Computed properties of H2HgGeO4 (Pmc21)

H2HgGeO4 was derived from H2HgSiO4 (Pmc21; itself made from HGaO2 by substitution) by replacing Si by Ge.

Method
VASP relaxed the cell in r2SCAN, with PBE PAW potentials (H, O, Ge_d, Hg), a 520 eV cutoff, Gaussian smearing of 0.02 eV. That geometry also served for the hybrid HSE06@PBE (GPAW). A copy was also relaxed with PBEsol (VASP).

Computing times, on virtual CPUs of a shared server
Method | k-points | One run
r2SCAN (VASP) | 8×5×2 | not given
r2SCAN (GPAW) | 8×5×2 | 4.6 min on 8 CPUs
PBEsol (VASP) | 8×5×2 | not given
SCAN (VASP) | 8×5×2 | not given
HSE06@PBE (GPAW) | 5×3×1 | 96 s on 4 CPUs
One run is the wall time to compute the 16-atom cell from scratch, at fixed geometry with those k-points, plus any analysis of its bands, orbitals and charges, which differs between methods.

A machine-learned potential finds that this structure, once disturbed, distorts and gains at least 11 meV per atom. Spin-orbit coupling is left out of the properties listed below, though the crystal holds Hg.

Structure
data_H2HgGeO4
_symmetry_space_group_name_H-M 'Pmc21'
_symmetry_Int_Tables_number 26
_cell_length_a 3.02
_cell_length_b 4.845
_cell_length_c 10.725
_cell_angle_alpha 90
_cell_angle_beta 90
_cell_angle_gamma 90
loop_
_atom_site_label
_atom_site_fract_x
_atom_site_fract_y
_atom_site_fract_z
H1 0 0.1212 0.1082
H2 0.5 0.5963 0.4143
O1 0 0.4315 0.1608
O2 0.5 0.1961 0.7925
O3 0 0.0792 0.5832
O4 0.5 0.4158 0.4601
Ge1 0.5 0.6651 0.1342
Hg1 0 0.1351 0.3466

Properties
Property | r2SCAN | HSE06@PBE | PBEsol
Band gap (eV) | 0.82 | 1.92 | 0.41
Formation energy (eV/atom) | −1.089 | n/a | −1.100
Volume per atom (Å³) | 9.81 | n/a | 9.66
Harmonic-mean electron mass (m_e) | 0.253 | n/a | 0.229
Harmonic-mean hole mass (m_e) | 1.79 | n/a | 1.69

In r2SCAN the gap is direct; the valence edge is mainly O p; the conduction edge is mainly Hg s and O s.

Stability
At 0 K, the machine-learned potential MACE-MPA-0 finds a vibration that is very soft or unstable.